Relaxed structures: TiCoPtGa

In TiCoPtGa, one Ga atom in 8 was replaced by Al or Si. All runs used one cell of 32 atoms, in which the atoms and the lattice relaxed.

TiCoPtGa (R3m), spin-polarized, relaxed in PBEsol:
{"group": "R3m", "cell": {"a": 4.259, "c": 10.414}, "sites": [["Co", "3a", 0, 0, 0.7487], ["Ga", "3a", 0, 0, 0.5002], ["Pt", "3a", 0, 0, 0.2508], ["Ti", "3a", 0, 0, 0.0002]]}

TiCoPtGa (R3m), spin-polarized, relaxed in r2SCAN:
{"group": "R3m", "cell": {"a": 4.294, "c": 10.506}, "sites": [["Co", "3a", 0, 0, 0.7493], ["Ga", "3a", 0, 0, 0.5002], ["Pt", "3a", 0, 0, 0.2504], ["Ti", "3a", 0, 0, 0.0001]]}

Al substituting for Ga in TiCoPtGa (R3m), 1 in 8, spin-polarized, relaxed in PBEsol:
{"group": "R3m", "cell": {"a": 8.517, "c": 20.829}, "sites": [["Al", "3a", 0, 0, 0.7499], ["Co", "3a", 0, 0, 0.125], ["Co", "3a", 0, 0, 0.6259], ["Co", "9b", 0.002, 0.501, 0.6259], ["Co", "9b", 0.1672, 0.3344, 0.4588], ["Ga", "3a", 0, 0, 0.2499], ["Ga", "9b", 0.0007, 0.5004, 0.7497], ["Ga", "9b", 0.167, 0.334, 0.5834], ["Pt", "3a", 0, 0, 0.3748], ["Pt", "3a", 0, 0, 0.8733], ["Pt", "9b", 0.0038, 0.5019, 0.3751], ["Pt", "9b", 0.1669, 0.3338, 0.2078], ["Ti", "3a", 0, 0, 0.4999], ["Ti", "3a", 0, 0, 0], ["Ti", "9b", 0.0009, 0.5004, 0.9997], ["Ti", "9b", 0.1671, 0.3341, 0.8335]]}

Al substituting for Ga in TiCoPtGa (R3m), 1 in 8, spin-polarized, relaxed in r2SCAN:
{"group": "R3m", "cell": {"a": 8.587, "c": 21.01}, "sites": [["Al", "3a", 0, 0, 0.75], ["Co", "3a", 0, 0, 0.1248], ["Co", "3a", 0, 0, 0.6257], ["Co", "9b", 0.0014, 0.5007, 0.6255], ["Co", "9b", 0.1672, 0.3344, 0.4585], ["Ga", "3a", 0, 0, 0.2499], ["Ga", "9b", 0.0006, 0.5003, 0.7498], ["Ga", "9b", 0.1669, 0.3339, 0.5834], ["Pt", "3a", 0, 0, 0.375], ["Pt", "3a", 0, 0, 0.8735], ["Pt", "9b", 0.0036, 0.5018, 0.3753], ["Pt", "9b", 0.1669, 0.3339, 0.2081], ["Ti", "3a", 0, 0, 0.4999], ["Ti", "3a", 0, 0, 0], ["Ti", "9b", 0.0007, 0.5003, 0.9998], ["Ti", "9b", 0.167, 0.334, 0.8335]]}

Si substituting for Ga in TiCoPtGa (R3m), 1 in 8, spin-polarized, relaxed in PBEsol:
{"group": "R3m", "cell": {"a": 8.509, "c": 20.803}, "sites": [["Co", "3a", 0, 0, 0.1246], ["Co", "3a", 0, 0, 0.6306], ["Co", "9b", 0.0024, 0.5012, 0.6257], ["Co", "9b", 0.173, 0.346, 0.4572], ["Ga", "3a", 0, 0, 0.2499], ["Ga", "9b", 0.0007, 0.5003, 0.7497], ["Ga", "9b", 0.167, 0.3339, 0.5834], ["Pt", "3a", 0, 0, 0.3756], ["Pt", "3a", 0, 0, 0.8725], ["Pt", "9b", 0.006, 0.503, 0.3755], ["Pt", "9b", 0.1682, 0.3363, 0.2075], ["Si", "3a", 0, 0, 0.7501], ["Ti", "3a", 0, 0, 0.4999], ["Ti", "3a", 0, 0, 0], ["Ti", "9b", 0.0018, 0.5009, 0.9995], ["Ti", "9b", 0.1676, 0.3352, 0.8338]]}

Si substituting for Ga in TiCoPtGa (R3m), 1 in 8, spin-polarized, relaxed in r2SCAN:
{"group": "R3m", "cell": {"a": 8.581, "c": 20.988}, "sites": [["Co", "3a", 0, 0, 0.1246], ["Co", "3a", 0, 0, 0.6278], ["Co", "9b", 0.002, 0.501, 0.6256], ["Co", "9b", 0.1699, 0.3398, 0.4578], ["Ga", "3a", 0, 0, 0.2499], ["Ga", "9b", 0.0007, 0.5004, 0.7497], ["Ga", "9b", 0.167, 0.3339, 0.5834], ["Pt", "3a", 0, 0, 0.3753], ["Pt", "3a", 0, 0, 0.8719], ["Pt", "9b", 0.008, 0.504, 0.3758], ["Pt", "9b", 0.1673, 0.3346, 0.2079], ["Si", "3a", 0, 0, 0.75], ["Ti", "3a", 0, 0, 0.5], ["Ti", "3a", 0, 0, 0], ["Ti", "9b", 0.0017, 0.5008, 0.9995], ["Ti", "9b", 0.1675, 0.335, 0.8337]]}
